Computed properties of Li4AgInSn2 (R-3m)

Li4AgInSn2 was built from Li4AgInGe2 (R-3m; itself made from Li2CdPb by substitution) by replacing Ge by Sn.

PBEsol: plane-wave DFT (VASP), gave the structure
PET-OMat-S: machine-learned potential, relaxed for itself

Computing times, on virtual CPUs of a shared server
Method | k-points | One run
PBEsol (VASP) | 10×10×10 | 4.8 min on 2 CPUs
TPSS (VASP) | 10×10×10 | 5.1 min on 2 CPUs
PET-OMat-S | n/a | under 1 s on 1 CPU
One run is the wall time to compute the 8-atom cell from scratch, at fixed geometry with those k-points, plus any analysis of its bands, orbitals and charges, which differs between methods.

The density of states is a broadened average over interpolated bands, and can be 20% or more from the value at the Fermi level itself.

The crystal is trigonal (R-3m). Its primitive cell in fractional coordinates:
a, b, c = 4.639, 4.639, 8.046 Å; α, β, γ = 90°, 106.75°, 120°
Li 0.2528 0.1264 0.3792
Li 0.7549 0.3775 0.1324
Li 0.2451 0.6225 0.8676
Li 0.7472 0.8736 0.6208
Sn 0.505 0.7525 0.2576
Sn 0.495 0.2475 0.7424
Ag 0 0.5 0.5
In 0 0 0

At 0 K, PET-OMat-S finds it unstable, with imaginary vibration in a supercell of 64 atoms (down to 27i cm⁻¹).

Property | PBEsol | PET-OMat-S
Formation energy (eV/atom) | −0.336 | −0.325
Volume per atom (Å³) | 17.68 | 18.61
Bulk modulus (GPa) | n/a | 37
Density of states at E_F (states/eV per atom) | 0.32 | n/a

It has no band gap in PBEsol.